Relaxed structures: NiAs2

Films of NiAs2 were cut with (110), (111) or (311) faces. Each has the bulk's composition, and bare surfaces. The in-plane lattice was held at the bulk's, and all atoms relaxed.

NiAs2 (Fm-3m), relaxed in PBE (VASP):
{"group": "Fm-3m", "cell": {"a": 5.866}, "sites": [["As", "8c", 0.25, 0.25, 0.25], ["Ni", "4a", 0, 0, 0]]}

NiAs2 (Fm-3m), relaxed in LDA (SIESTA):
{"group": "Fm-3m", "cell": {"a": 5.771}, "sites": [["As", "8c", 0.25, 0.25, 0.25], ["Ni", "4a", 0, 0, 0]]}

The (110) surface of NiAs2 (Fm-3m), 8.3 Å film, relaxed in PBE (VASP):
12
Lattice="4.1477 0 0 0 5.8657 0 0 0 19.2234" pbc="T T F"
As 0 1.608 6.443
As 0 4.258 6.443
Ni 2.074 2.933 6.802
Ni 0 0 8.4
As 2.074 1.386 8.583
As 2.074 4.48 8.583
As 0 1.547 10.64
As 0 4.319 10.64
Ni 2.074 2.933 10.823
Ni 0 0 12.422
As 2.074 1.325 12.78
As 2.074 4.54 12.78

The (110) surface of NiAs2 (Fm-3m), 8.3 Å film, relaxed in LDA (SIESTA):
12
Lattice="4.0808 0 0 0 5.7711 0 0 0 19.2234" pbc="T T F"
As 0 1.545 6.497
As 0 4.226 6.497
Ni 2.04 2.886 6.842
Ni 0 0 8.461
As 2.04 1.382 8.605
As 2.04 4.389 8.605
As 0 1.504 10.618
As 0 4.267 10.618
Ni 2.04 2.886 10.763
Ni 0 0 12.381
As 2.04 1.34 12.727
As 2.04 4.431 12.727

The (111) surface of NiAs2 (Fm-3m), 10.2 Å film, relaxed in PBE (VASP):
9
Lattice="4.1477 0 0 -2.0738 3.592 0 0 0 21.469" pbc="T T F"
As 0 0 6.608
Ni 0 2.395 7.443
As 2.074 1.197 8.142
As 0 2.395 9.958
Ni 2.074 1.197 10.735
As 0 0 11.511
As 2.074 1.197 13.327
Ni 0 0 14.026
As 0 2.395 14.861

The (111) surface of NiAs2 (Fm-3m), 10.2 Å film, relaxed in LDA (SIESTA):
9
Lattice="4.0808 0 0 -2.0404 3.5341 0 0 0 21.469" pbc="T T F"
As 0 0 6.649
Ni 0 2.356 7.506
As 2.04 1.178 8.193
As 0 2.356 9.959
Ni 2.04 1.178 10.735
As 0 0 11.51
As 2.04 1.178 13.276
Ni 0 0 13.963
As 0 2.356 14.82

The (311) surface of NiAs2 (Fm-3m), 8.8 Å film, relaxed in PBE (VASP):
15
Lattice="4.1477 0 0 -2.0738 6.8782 0 0 0 20.961" pbc="T T F"
As 0 6.071 6.759
As 0 1.16 7.262
Ni 0 3.724 7.269
As 2.074 3.1 8.204
Ni 2.074 0.668 8.683
As 0 5.073 9.203
As 0 0.026 10.049
Ni 2.074 4.377 10.481
As 2.074 1.85 10.912
As 0 3.681 11.758
Ni 0 1.208 12.278
As 2.074 5.654 12.757
As 2.074 0.716 13.699
Ni 0 5.03 13.692
As 0 2.683 14.202

The (311) surface of NiAs2 (Fm-3m), 8.8 Å film, relaxed in LDA (SIESTA):
15
Lattice="4.0808 0 0 -2.0404 6.7672 0 0 0 20.961" pbc="T T F"
As 0 5.954 6.786
As 0 1.122 7.291
Ni 0 3.651 7.33
As 2.04 3.036 8.235
Ni 2.04 0.634 8.717
As 0 4.972 9.232
As 0 0.024 10.056
Ni 2.04 4.306 10.481
As 2.04 1.822 10.905
As 0 3.641 11.729
Ni 0 1.212 12.244
As 2.04 5.577 12.726
Ni 0 4.962 13.631
As 2.04 0.724 13.67
As 0 2.659 14.175
